Relaxed structures: Ni2AuSn

Biaxial strain was applied to Ni2AuSn in the (001) plane. Positive strain is tensile. The atoms and the rest of the lattice relaxed, so that the only stress is the imposed one.

Ni2AuSn (P4/mmm), +1.2% biaxial strain in the (001) plane, relaxed in PBE:
{"group": "P4/mmm", "cell": {"a": 4.185, "c": 3.431}, "sites": [["Au", "1c", 0.5, 0.5, 0], ["Ni", "2e", 0, 0.5, 0.5], ["Sn", "1a", 0, 0, 0]]}

Ni2AuSn (P4/mmm), +2.4% biaxial strain in the (001) plane, relaxed in PBE:
{"group": "P4/mmm", "cell": {"a": 4.234, "c": 3.364}, "sites": [["Au", "1c", 0.5, 0.5, 0], ["Ni", "2e", 0, 0.5, 0.5], ["Sn", "1a", 0, 0, 0]]}

Ni2AuSn (P4/mmm), +3.6% biaxial strain in the (001) plane, relaxed in PBE:
{"group": "P4/mmm", "cell": {"a": 4.284, "c": 3.3}, "sites": [["Au", "1c", 0.5, 0.5, 0], ["Ni", "2e", 0, 0.5, 0.5], ["Sn", "1a", 0, 0, 0]]}

Ni2AuSn (P4/mmm), +3.6% biaxial strain in the (001) plane, other dimensions held, relaxed in PBE:
{"group": "P4/mmm", "cell": {"a": 4.284, "c": 3.499}, "sites": [["Au", "1c", 0.5, 0.5, 0], ["Ni", "2e", 0, 0.5, 0.5], ["Sn", "1a", 0, 0, 0]]}
